Relaxed structures: WPtCu

In WPtCu, every Cu atom was replaced by Ni, Ru or Rh. Each began in the structure of WPtCu, and the atoms and the lattice relaxed within its symmetry.

WPtCu (P4/nmm), relaxed in GAM (VASP):
{"group": "P4/nmm", "origin": 2, "cell": {"a": 2.771, "c": 11.435}, "sites": [["Cu", "2c", 0.25, 0.25, 0.5726], ["Pt", "2c", 0.25, 0.25, 0.262], ["W", "2c", 0.25, 0.25, 0.9063]]}

WPtCu (P4/nmm), relaxed in HISS (our DFT code):
{"group": "P4/nmm", "origin": 2, "cell": {"a": 2.74, "c": 11.296}, "sites": [["Cu", "2c", 0.25, 0.25, 0.571], ["Pt", "2c", 0.25, 0.25, 0.2634], ["W", "2c", 0.25, 0.25, 0.9039]]}

WPtNi (P4/nmm), spin-polarized, relaxed in PBEsol (our DFT code):
{"group": "P4/nmm", "origin": 2, "cell": {"a": 2.712, "c": 11.207}, "sites": [["Ni", "2c", 0.25, 0.25, 0.5638], ["Pt", "2c", 0.25, 0.25, 0.2707], ["W", "2c", 0.25, 0.25, 0.9021]]}

WPtNi (P4/nmm), spin-polarized, relaxed in GAM (VASP):
{"group": "P4/nmm", "origin": 2, "cell": {"a": 2.748, "c": 11.314}, "sites": [["Ni", "2c", 0.25, 0.25, 0.5665], ["Pt", "2c", 0.25, 0.25, 0.2676], ["W", "2c", 0.25, 0.25, 0.9045]]}

WPtNi (P4/nmm), spin-polarized, relaxed in HSE06 (our DFT code):
{"group": "P4/nmm", "origin": 2, "cell": {"a": 2.722, "c": 11.488}, "sites": [["Ni", "2c", 0.25, 0.25, 0.5706], ["Pt", "2c", 0.25, 0.25, 0.2631], ["W", "2c", 0.25, 0.25, 0.9047]]}

WPtRu (P4/nmm), relaxed in GAM (VASP):
{"group": "P4/nmm", "origin": 2, "cell": {"a": 2.734, "c": 12.066}, "sites": [["Pt", "2c", 0.25, 0.25, 0.2545], ["Ru", "2c", 0.25, 0.25, 0.5713], ["W", "2c", 0.25, 0.25, 0.9092]]}

WPtRu (P4/nmm), relaxed in HSE06 (our DFT code):
{"group": "P4/nmm", "origin": 2, "cell": {"a": 2.707, "c": 12.039}, "sites": [["Pt", "2c", 0.25, 0.25, 0.2541], ["Ru", "2c", 0.25, 0.25, 0.5687], ["W", "2c", 0.25, 0.25, 0.9077]]}

WPtRh (P4/nmm), relaxed in PBEsol (our DFT code):
{"group": "P4/nmm", "origin": 2, "cell": {"a": 2.717, "c": 11.99}, "sites": [["Pt", "2c", 0.25, 0.25, 0.2523], ["Rh", "2c", 0.25, 0.25, 0.5734], ["W", "2c", 0.25, 0.25, 0.9084]]}

WPtRh (P4/nmm), relaxed in GAM (VASP):
{"group": "P4/nmm", "origin": 2, "cell": {"a": 2.751, "c": 12.096}, "sites": [["Pt", "2c", 0.25, 0.25, 0.2501], ["Rh", "2c", 0.25, 0.25, 0.5759], ["W", "2c", 0.25, 0.25, 0.9104]]}

WPtRh (P4/nmm), relaxed in HISS (our DFT code):
{"group": "P4/nmm", "origin": 2, "cell": {"a": 2.709, "c": 12.003}, "sites": [["Pt", "2c", 0.25, 0.25, 0.2522], ["Rh", "2c", 0.25, 0.25, 0.5727], ["W", "2c", 0.25, 0.25, 0.9078]]}

WPtRh (P4/nmm), relaxed in HSE06 (our DFT code):
{"group": "P4/nmm", "origin": 2, "cell": {"a": 2.721, "c": 12.013}, "sites": [["Pt", "2c", 0.25, 0.25, 0.2517], ["Rh", "2c", 0.25, 0.25, 0.5726], ["W", "2c", 0.25, 0.25, 0.9079]]}

WPtRh (P4/nmm), held on the lattice of WPtCu, relaxed in r2SCAN (our DFT code):
{"group": "P4/nmm", "origin": 2, "cell": {"a": 2.751, "c": 11.242}, "sites": [["Pt", "2c", 0.25, 0.25, 0.2546], ["Rh", "2c", 0.25, 0.25, 0.5733], ["W", "2c", 0.25, 0.25, 0.908]]}

WPtRh (P4/nmm), held on the lattice of WPtCu, relaxed in PBEsol (our DFT code):
{"group": "P4/nmm", "origin": 2, "cell": {"a": 2.741, "c": 11.18}, "sites": [["Pt", "2c", 0.25, 0.25, 0.2548], ["Rh", "2c", 0.25, 0.25, 0.5737], ["W", "2c", 0.25, 0.25, 0.9082]]}

WPtRh (P4/nmm), held on the lattice of WPtCu, relaxed in GAM (VASP):
{"group": "P4/nmm", "origin": 2, "cell": {"a": 2.771, "c": 11.436}, "sites": [["Pt", "2c", 0.25, 0.25, 0.2531], ["Rh", "2c", 0.25, 0.25, 0.5753], ["W", "2c", 0.25, 0.25, 0.9095]]}

WPtRh (P4/nmm), held on the lattice of WPtCu, relaxed in HSE06 (our DFT code):
{"group": "P4/nmm", "origin": 2, "cell": {"a": 2.749, "c": 11.317}, "sites": [["Pt", "2c", 0.25, 0.25, 0.2543], ["Rh", "2c", 0.25, 0.25, 0.5727], ["W", "2c", 0.25, 0.25, 0.9071]]}
